Relaxed structures: NbV3Ni8

Biaxial strain was applied to NbV3Ni8 in the (001) plane. Positive strain is tensile. Indices refer to the conventional cell of the ordered crystal (Immm). On the tetragonal axes of the simpler crystal in which V and Nb aren't told apart, (001) is of the type {110}. The atoms and the rest of the lattice relaxed, so that the only stress is the imposed one.

NbV3Ni8 (Immm), relaxed in PBEsol (our DFT code):
{"group": "Immm", "cell": {"a": 4.268, "b": 7.632, "c": 8.547}, "sites": [["Nb", "2b", 0, 0.5, 0.5], ["Ni", "4g", 0, 0.1661, 0], ["Ni", "4h", 0, 0.1614, 0.5], ["Ni", "8l", 0, 0.3339, 0.2421], ["V", "2d", 0, 0.5, 0], ["V", "4i", 0, 0, 0.253]]}

NbV3Ni8 (Immm), relaxed in r2SCAN+SOC (our DFT code):
{"group": "Immm", "cell": {"a": 4.284, "b": 7.663, "c": 8.577}, "sites": [["Nb", "2b", 0, 0.5, 0.5], ["Ni", "4g", 0, 0.1659, 0], ["Ni", "4h", 0, 0.1613, 0.5], ["Ni", "8l", 0, 0.334, 0.2419], ["V", "2d", 0, 0.5, 0], ["V", "4i", 0, 0, 0.2532]]}

NbV3Ni8 (Immm), relaxed in MS-PBEl (VASP):
{"group": "Immm", "cell": {"a": 4.291, "b": 7.648, "c": 8.584}, "sites": [["Nb", "2b", 0, 0.5, 0.5], ["Ni", "4g", 0, 0.1667, 0], ["Ni", "4h", 0, 0.1616, 0.5], ["Ni", "8l", 0, 0.3337, 0.2429], ["V", "2d", 0, 0.5, 0], ["V", "4i", 0, 0, 0.2526]]}

NbV3Ni8 (Immm), relaxed in HSE06 (our DFT code):
{"group": "Immm", "cell": {"a": 4.281, "b": 7.607, "c": 8.566}, "sites": [["Nb", "2d", 0, 0.5, 0], ["Ni", "4g", 0, 0.1608, 0], ["Ni", "4h", 0, 0.1653, 0.5], ["Ni", "8l", 0, 0.3349, 0.2575], ["V", "2b", 0, 0.5, 0.5], ["V", "4i", 0, 0, 0.2466]]}

NbV3Ni8 (Immm), -0.5% biaxial strain in the (001) plane, relaxed in r2SCAN (our DFT code):
{"group": "Immm", "cell": {"a": 4.262, "b": 7.623, "c": 8.604}, "sites": [["Nb", "2d", 0, 0.5, 0], ["Ni", "4g", 0, 0.1614, 0], ["Ni", "4h", 0, 0.1663, 0.5], ["Ni", "8l", 0, 0.3339, 0.2584], ["V", "2b", 0, 0.5, 0.5], ["V", "4i", 0, 0, 0.2468]]}

NbV3Ni8 (Immm), -0.5% biaxial strain in the (001) plane, relaxed in PBEsol (our DFT code):
{"group": "Immm", "cell": {"a": 4.247, "b": 7.594, "c": 8.574}, "sites": [["Nb", "2d", 0, 0.5, 0], ["Ni", "4g", 0, 0.1615, 0], ["Ni", "4h", 0, 0.1665, 0.5], ["Ni", "8l", 0, 0.3338, 0.258], ["V", "2b", 0, 0.5, 0.5], ["V", "4i", 0, 0, 0.2471]]}

NbV3Ni8 (Immm), -0.5% biaxial strain in the (001) plane, relaxed in HSE06 (our DFT code):
{"group": "Immm", "cell": {"a": 4.259, "b": 7.569, "c": 8.594}, "sites": [["Nb", "2b", 0, 0.5, 0.5], ["Ni", "4g", 0, 0.1657, 0], ["Ni", "4h", 0, 0.161, 0.5], ["Ni", "8l", 0, 0.3347, 0.2424], ["V", "2d", 0, 0.5, 0], ["V", "4i", 0, 0, 0.2534]]}

NbV3Ni8 (Immm), +0.5% biaxial strain in the (001) plane, relaxed in r2SCAN (our DFT code):
{"group": "Immm", "cell": {"a": 4.305, "b": 7.699, "c": 8.549}, "sites": [["Nb", "2b", 0, 0.5, 0.5], ["Ni", "4g", 0, 0.1655, 0], ["Ni", "4h", 0, 0.1611, 0.5], ["Ni", "8l", 0, 0.3342, 0.242], ["V", "2d", 0, 0.5, 0], ["V", "4i", 0, 0, 0.2532]]}

NbV3Ni8 (Immm), +0.5% biaxial strain in the (001) plane, relaxed in PBEsol (our DFT code):
{"group": "Immm", "cell": {"a": 4.29, "b": 7.67, "c": 8.52}, "sites": [["Nb", "2b", 0, 0.5, 0.5], ["Ni", "4g", 0, 0.1657, 0], ["Ni", "4h", 0, 0.1613, 0.5], ["Ni", "8l", 0, 0.334, 0.2423], ["V", "2d", 0, 0.5, 0], ["V", "4i", 0, 0, 0.253]]}

NbV3Ni8 (Immm), +0.5% biaxial strain in the (001) plane, relaxed in HSE06 (our DFT code):
{"group": "Immm", "cell": {"a": 4.302, "b": 7.646, "c": 8.538}, "sites": [["Nb", "2d", 0, 0.5, 0], ["Ni", "4g", 0, 0.1606, 0], ["Ni", "4h", 0, 0.1648, 0.5], ["Ni", "8l", 0, 0.3351, 0.2574], ["V", "2b", 0, 0.5, 0.5], ["V", "4i", 0, 0, 0.2466]]}

NbV3Ni8 (Immm), +1% biaxial strain in the (001) plane, relaxed in r2SCAN (our DFT code):
{"group": "Immm", "cell": {"a": 4.326, "b": 7.738, "c": 8.522}, "sites": [["Nb", "2b", 0, 0.5, 0.5], ["Ni", "4g", 0, 0.165, 0], ["Ni", "4h", 0, 0.1609, 0.5], ["Ni", "8l", 0, 0.3343, 0.2421], ["V", "2d", 0, 0.5, 0], ["V", "4i", 0, 0, 0.2532]]}

NbV3Ni8 (Immm), +1% biaxial strain in the (001) plane, relaxed in PBEsol (our DFT code):
{"group": "Immm", "cell": {"a": 4.311, "b": 7.708, "c": 8.492}, "sites": [["Nb", "2b", 0, 0.5, 0.5], ["Ni", "4g", 0, 0.1653, 0], ["Ni", "4h", 0, 0.1611, 0.5], ["Ni", "8l", 0, 0.3341, 0.2425], ["V", "2d", 0, 0.5, 0], ["V", "4i", 0, 0, 0.253]]}

NbV3Ni8 (Immm), +1% biaxial strain in the (001) plane, relaxed in r2SCAN+SOC (our DFT code):
{"group": "Immm", "cell": {"a": 4.326, "b": 7.739, "c": 8.522}, "sites": [["Nb", "2b", 0, 0.5, 0.5], ["Ni", "4g", 0, 0.165, 0], ["Ni", "4h", 0, 0.1609, 0.5], ["Ni", "8l", 0, 0.3343, 0.2422], ["V", "2d", 0, 0.5, 0], ["V", "4i", 0, 0, 0.2532]]}

NbV3Ni8 (Immm), +1% biaxial strain in the (001) plane, relaxed in MS-PBEl (VASP):
{"group": "Immm", "cell": {"a": 4.334, "b": 7.724, "c": 8.532}, "sites": [["Nb", "2b", 0, 0.5, 0.5], ["Ni", "4g", 0, 0.1654, 0], ["Ni", "4h", 0, 0.1615, 0.5], ["Ni", "8l", 0, 0.334, 0.2429], ["V", "2d", 0, 0.5, 0], ["V", "4i", 0, 0, 0.2527]]}

NbV3Ni8 (Immm), +1% biaxial strain in the (001) plane, relaxed in HSE06 (our DFT code):
{"group": "Immm", "cell": {"a": 4.324, "b": 7.684, "c": 8.51}, "sites": [["Nb", "2b", 0, 0.5, 0.5], ["Ni", "4g", 0, 0.1643, 0], ["Ni", "4h", 0, 0.1604, 0.5], ["Ni", "8l", 0, 0.3353, 0.2427], ["V", "2d", 0, 0.5, 0], ["V", "4i", 0, 0, 0.2534]]}

NbV3Ni8 (Immm), +1% biaxial strain in the (001) plane, other dimensions held, relaxed in r2SCAN (our DFT code):
{"group": "Immm", "cell": {"a": 4.326, "b": 7.738, "c": 8.576}, "sites": [["Nb", "2b", 0, 0.5, 0.5], ["Ni", "4g", 0, 0.1651, 0], ["Ni", "4h", 0, 0.1609, 0.5], ["Ni", "8l", 0, 0.3345, 0.242], ["V", "2d", 0, 0.5, 0], ["V", "4i", 0, 0, 0.2532]]}

NbV3Ni8 (Immm), +1% biaxial strain in the (001) plane, other dimensions held, relaxed in PBEsol (our DFT code):
{"group": "Immm", "cell": {"a": 4.311, "b": 7.708, "c": 8.547}, "sites": [["Nb", "2b", 0, 0.5, 0.5], ["Ni", "4g", 0, 0.1654, 0], ["Ni", "4h", 0, 0.1611, 0.5], ["Ni", "8l", 0, 0.3343, 0.2423], ["V", "2d", 0, 0.5, 0], ["V", "4i", 0, 0, 0.253]]}

NbV3Ni8 (Immm), +1% biaxial strain in the (001) plane, other dimensions held, relaxed in HSE06 (our DFT code):
{"group": "Immm", "cell": {"a": 4.324, "b": 7.684, "c": 8.565}, "sites": [["Nb", "2b", 0, 0.5, 0.5], ["Ni", "4g", 0, 0.1644, 0], ["Ni", "4h", 0, 0.1604, 0.5], ["Ni", "8l", 0, 0.3354, 0.2426], ["V", "2d", 0, 0.5, 0], ["V", "4i", 0, 0, 0.2534]]}
